Relaxed structures: CuSn3O4

The amount of Al in CuSn3O4 was varied, by putting it in place of one Sn atom (site 1 of 3) in cells of 32 and 16 atoms. In each cell the atoms and the lattice relaxed.

Al substituting for Sn (site 1 of 3) in CuSn3O4 (P4mm), 8.33% Al, relaxed in rev-vdW-DF2 (VASP):
{"group": "I4mm", "cell": {"a": 7.709, "c": 18.013}, "sites": [["Al", "2a", 0, 0, 0.015], ["Cu", "2a", 0, 0, 0.2863], ["Cu", "2a", 0, 0, 0.7827], ["Cu", "4b", 0, 0.5, 0.2846], ["O", "8d", 0, 0.235, 0.9989], ["O", "8d", 0, 0.25, 0.7639], ["O", "8d", 0, 0.2502, 0.2665], ["O", "8d", 0, 0.2542, 0.4975], ["Sn", "2a", 0, 0, 0.5634], ["Sn", "4b", 0, 0.5, 0.0639], ["Sn", "8c", 0.2459, 0.2459, 0.4313], ["Sn", "8c", 0.2486, 0.2486, 0.2022]]}

Al substituting for Sn (site 1 of 3) in CuSn3O4 (P4mm), 16.7% Al, relaxed in rev-vdW-DF2 (VASP):
{"group": "I4mm", "cell": {"a": 5.468, "c": 17.356}, "sites": [["Al", "2a", 0, 0, 0.0168], ["Cu", "2a", 0, 0, 0.2894], ["Cu", "2a", 0, 0, 0.7916], ["O", "8c", 0.236, 0.236, 0.999], ["O", "8c", 0.2496, 0.2496, 0.7685], ["Sn", "2a", 0, 0, 0.5685], ["Sn", "4b", 0, 0.5, 0.2045], ["Sn", "4b", 0, 0.5, 0.4274]]}
